MgCuSTe (Cc)

MgCuSTe was modelled from Be2STe (I-42d) by replacing Be by Cu, then replacing 50% of the Cu by Mg in an ordered pattern.

The geometry is from PBEsol (our DFT code, 420 eV cutoff) under symmetry constraints. Values from the machine-learned potential SevenNet-0 follow a separate relaxation.

Computing times, on virtual CPUs of a shared AMD EPYC server
Method | k-points | One run
PBEsol (our DFT code) | 9×9×9 | 3.2 min on 1 CPU
r2SCAN (VASP) | 9×9×9 | not given
TM (VASP) | 9×9×9 | not given
HSE06 (our DFT code) | 9×9×9 | 2.1 min on 16 CPUs
SevenNet-0 | n/a | under 1 s on 1 CPU
One run is the wall time to compute the 8-atom cell from scratch, at fixed geometry with those k-points, plus any analysis of its bands, orbitals and charges, which differs between methods.

The cell's proportions changed by 28% as it relaxed. A machine-learned potential finds that this structure, once disturbed, distorts and gains at least 24 meV per atom. The formation energy's elemental references include the S8 molecule. The density of states is a broadened average over interpolated bands, and can be 20% or more from the value at the Fermi level itself.

Formation energy (eV/atom): PBEsol gives −0.527, SevenNet-0 gives −0.569
Volume per atom (Å³): PBEsol gives 22.53, SevenNet-0 gives 24.37
Density of states within 0.4 eV of E_F (states/eV per atom): PBEsol gives 0.29

It has no band gap in PBEsol, and the states at the Fermi level are mainly Te p and Cu d. Local-orbital PBEsol in the program SIESTA has no result, as its relaxation didn't settle in 14 steps.

At 0 K, SevenNet-0 finds almost no stiffness against one strain.

The crystal is monoclinic, Cc (No. 9), with a = 8.346 Å, b = 8.677 Å, c = 5.945 Å, β = 123.2°. Its sites are Mg 4a (0.465, 0.128, 0.708); Cu 4a (0.054, 0.182, 0.780); S 4a (0.362, 0.130, 0.022); Te 4a (0.369, 0.438, 0.490).